Relaxed structures: MgAg2SnTe4

In MgAg2SnTe4, one Ag atom in 8 (site 2 of 2) was replaced by Cu, Cd or Pb. All runs used one cell of 32 atoms, in which the atoms and the lattice relaxed.

MgAg2SnTe4 (I-4), relaxed in HISS:
{"group": "I-4", "cell": {"a": 6.486, "c": 12.715}, "sites": [["Ag", "2a", 0, 0, 0], ["Ag", "2c", 0, 0.5, 0.25], ["Mg", "2b", 0, 0, 0.5], ["Sn", "2d", 0, 0.5, 0.75], ["Te", "8g", 0.2447, 0.2546, 0.6252]]}

Cu substituting for Ag (site 2 of 2) in MgAg2SnTe4 (I-4), 1 in 8, relaxed in r2SCAN:
{"group": "I-4", "cell": {"a": 9.148, "c": 25.408}, "sites": [["Ag", "2b", 0, 0, 0.5], ["Ag", "2c", 0, 0.5, 0.25], ["Ag", "2d", 0, 0.5, 0.75], ["Ag", "8g", 0.2424, 0.7516, 0.1233], ["Cu", "2a", 0, 0, 0], ["Mg", "8g", 0.2462, 0.2469, 0.1243], ["Sn", "4e", 0, 0, 0.2519], ["Sn", "4f", 0, 0.5, 0.501], ["Te", "8g", 0.0007, 0.2504, 0.3146], ["Te", "8g", 0.0011, 0.2396, 0.0583], ["Te", "8g", 0.0011, 0.7485, 0.564], ["Te", "8g", 0.002, 0.2465, 0.8123]]}

Cu substituting for Ag (site 2 of 2) in MgAg2SnTe4 (I-4), 1 in 8, relaxed in PBEsol:
{"group": "I-4", "cell": {"a": 9.053, "c": 25.183}, "sites": [["Ag", "2b", 0, 0, 0.5], ["Ag", "2c", 0, 0.5, 0.25], ["Ag", "2d", 0, 0.5, 0.75], ["Ag", "8g", 0.2427, 0.7518, 0.1232], ["Cu", "2a", 0, 0, 0], ["Mg", "8g", 0.2461, 0.2471, 0.1244], ["Sn", "4e", 0, 0, 0.2519], ["Sn", "4f", 0, 0.5, 0.501], ["Te", "8g", 0.0015, 0.7634, 0.0585], ["Te", "8g", 0.0035, 0.752, 0.5641], ["Te", "8g", 0.0037, 0.2538, 0.3147], ["Te", "8g", 0.0047, 0.2498, 0.8124]]}

Cu substituting for Ag (site 2 of 2) in MgAg2SnTe4 (I-4), 1 in 8, relaxed in HISS:
{"group": "I-4", "cell": {"a": 9.09, "c": 25.538}, "sites": [["Ag", "2b", 0, 0, 0.5], ["Ag", "2c", 0, 0.5, 0.25], ["Ag", "2d", 0, 0.5, 0.75], ["Ag", "8g", 0.2438, 0.7514, 0.1236], ["Cu", "2a", 0, 0, 0], ["Mg", "8g", 0.2462, 0.2477, 0.1244], ["Sn", "4e", 0, 0, 0.2515], ["Sn", "4f", 0, 0.5, 0.5009], ["Te", "8g", 0.0001, 0.2538, 0.5632], ["Te", "8g", 0.0002, 0.7524, 0.3136], ["Te", "8g", 0.0006, 0.2444, 0.8118], ["Te", "8g", 0.0014, 0.2442, 0.0583]]}

Cu substituting for Ag (site 2 of 2) in MgAg2SnTe4 (I-4), 1 in 8, relaxed in HSE06:
{"group": "I-4", "cell": {"a": 9.122, "c": 25.615}, "sites": [["Ag", "2b", 0, 0, 0.5], ["Ag", "2c", 0, 0.5, 0.25], ["Ag", "2d", 0, 0.5, 0.75], ["Ag", "8g", 0.2436, 0.7514, 0.1235], ["Cu", "2a", 0, 0, 0], ["Mg", "8g", 0.2463, 0.2475, 0.1244], ["Sn", "4e", 0, 0, 0.2516], ["Sn", "4f", 0, 0.5, 0.5009], ["Te", "8g", 0.0001, 0.2489, 0.3139], ["Te", "8g", 0.0002, 0.7474, 0.5635], ["Te", "8g", 0.001, 0.2456, 0.812], ["Te", "8g", 0.0012, 0.2426, 0.0585]]}

Cd substituting for Ag (site 2 of 2) in MgAg2SnTe4 (I-4), 1 in 8, relaxed in r2SCAN:
{"group": "I-4", "cell": {"a": 9.268, "c": 25.438}, "sites": [["Ag", "2b", 0, 0, 0.5], ["Ag", "2c", 0, 0.5, 0.25], ["Ag", "2d", 0, 0.5, 0.75], ["Ag", "8g", 0.2469, 0.7484, 0.626], ["Cd", "2a", 0, 0, 0], ["Mg", "8g", 0.2476, 0.2509, 0.6267], ["Sn", "4e", 0, 0, 0.2507], ["Sn", "4f", 0, 0.5, 0.5028], ["Te", "8g", 0.0002, 0.2471, 0.5638], ["Te", "8g", 0.0005, 0.7471, 0.0644], ["Te", "8g", 0.0007, 0.2489, 0.8123], ["Te", "8g", 0.001, 0.2503, 0.3131]]}

Cd substituting for Ag (site 2 of 2) in MgAg2SnTe4 (I-4), 1 in 8, relaxed in PBEsol:
{"group": "I-4", "cell": {"a": 9.175, "c": 25.189}, "sites": [["Ag", "2b", 0, 0, 0.5], ["Ag", "2c", 0, 0.5, 0.25], ["Ag", "2d", 0, 0.5, 0.75], ["Ag", "8g", 0.2473, 0.7486, 0.6256], ["Cd", "2a", 0, 0, 0], ["Mg", "8g", 0.247, 0.2506, 0.6269], ["Sn", "4e", 0, 0, 0.2506], ["Sn", "4f", 0, 0.5, 0.503], ["Te", "8g", 0.0024, 0.7565, 0.5639], ["Te", "8g", 0.0027, 0.7483, 0.0649], ["Te", "8g", 0.0038, 0.2523, 0.8125], ["Te", "8g", 0.0042, 0.2535, 0.3132]]}

Cd substituting for Ag (site 2 of 2) in MgAg2SnTe4 (I-4), 1 in 8, relaxed in HSE06:
{"group": "I-4", "cell": {"a": 9.228, "c": 25.693}, "sites": [["Ag", "2b", 0, 0, 0.5], ["Ag", "2c", 0, 0.5, 0.25], ["Ag", "2d", 0, 0.5, 0.75], ["Ag", "8g", 0.2475, 0.7484, 0.6258], ["Cd", "2a", 0, 0, 0], ["Mg", "8g", 0.2474, 0.2517, 0.6267], ["Sn", "4e", 0, 0, 0.2508], ["Sn", "4f", 0, 0.5, 0.5024], ["Te", "8g", 0.0002, 0.2485, 0.3127], ["Te", "8g", 0.0005, 0.247, 0.8116], ["Te", "8g", 0.0006, 0.252, 0.0642], ["Te", "8g", 0.001, 0.2484, 0.5638]]}

Pb substituting for Ag (site 2 of 2) in MgAg2SnTe4 (I-4), 1 in 8, relaxed in r2SCAN:
{"group": "I-4", "cell": {"a": 9.385, "c": 25.279}, "sites": [["Ag", "2b", 0, 0, 0.5], ["Ag", "2c", 0, 0.5, 0.25], ["Ag", "2d", 0, 0.5, 0.75], ["Ag", "8g", 0.2385, 0.7497, 0.6279], ["Mg", "8g", 0.2424, 0.2446, 0.628], ["Pb", "2a", 0, 0, 0], ["Sn", "4e", 0, 0, 0.2475], ["Sn", "4f", 0, 0.5, 0.5025], ["Te", "8g", 0.001, 0.2446, 0.5633], ["Te", "8g", 0.0012, 0.7284, 0.0713], ["Te", "8g", 0.0015, 0.7506, 0.8134], ["Te", "8g", 0.0025, 0.245, 0.3101]]}

Pb substituting for Ag (site 2 of 2) in MgAg2SnTe4 (I-4), 1 in 8, relaxed in PBEsol:
{"group": "I-4", "cell": {"a": 9.282, "c": 25.068}, "sites": [["Ag", "2b", 0, 0, 0.5], ["Ag", "2c", 0, 0.5, 0.25], ["Ag", "2d", 0, 0.5, 0.75], ["Ag", "8g", 0.2395, 0.7499, 0.6278], ["Mg", "8g", 0.2412, 0.2446, 0.6282], ["Pb", "2a", 0, 0, 0], ["Sn", "4e", 0, 0, 0.2474], ["Sn", "4f", 0, 0.5, 0.5027], ["Te", "8g", 0.0014, 0.2536, 0.8136], ["Te", "8g", 0.0025, 0.7585, 0.5633], ["Te", "8g", 0.0032, 0.7292, 0.0718], ["Te", "8g", 0.0055, 0.2486, 0.3103]]}

Pb substituting for Ag (site 2 of 2) in MgAg2SnTe4 (I-4), 1 in 8, relaxed in HSE06:
{"group": "I-4", "cell": {"a": 9.344, "c": 25.561}, "sites": [["Ag", "2b", 0, 0, 0.5], ["Ag", "2c", 0, 0.5, 0.25], ["Ag", "2d", 0, 0.5, 0.75], ["Ag", "8g", 0.2393, 0.7501, 0.6274], ["Mg", "8g", 0.242, 0.2448, 0.6281], ["Pb", "2a", 0, 0, 0], ["Sn", "4e", 0, 0, 0.2478], ["Sn", "4f", 0, 0.5, 0.5025], ["Te", "8g", 0.0005, 0.2723, 0.0707], ["Te", "8g", 0.0016, 0.2454, 0.563], ["Te", "8g", 0.0016, 0.7522, 0.813], ["Te", "8g", 0.0019, 0.2441, 0.31]]}
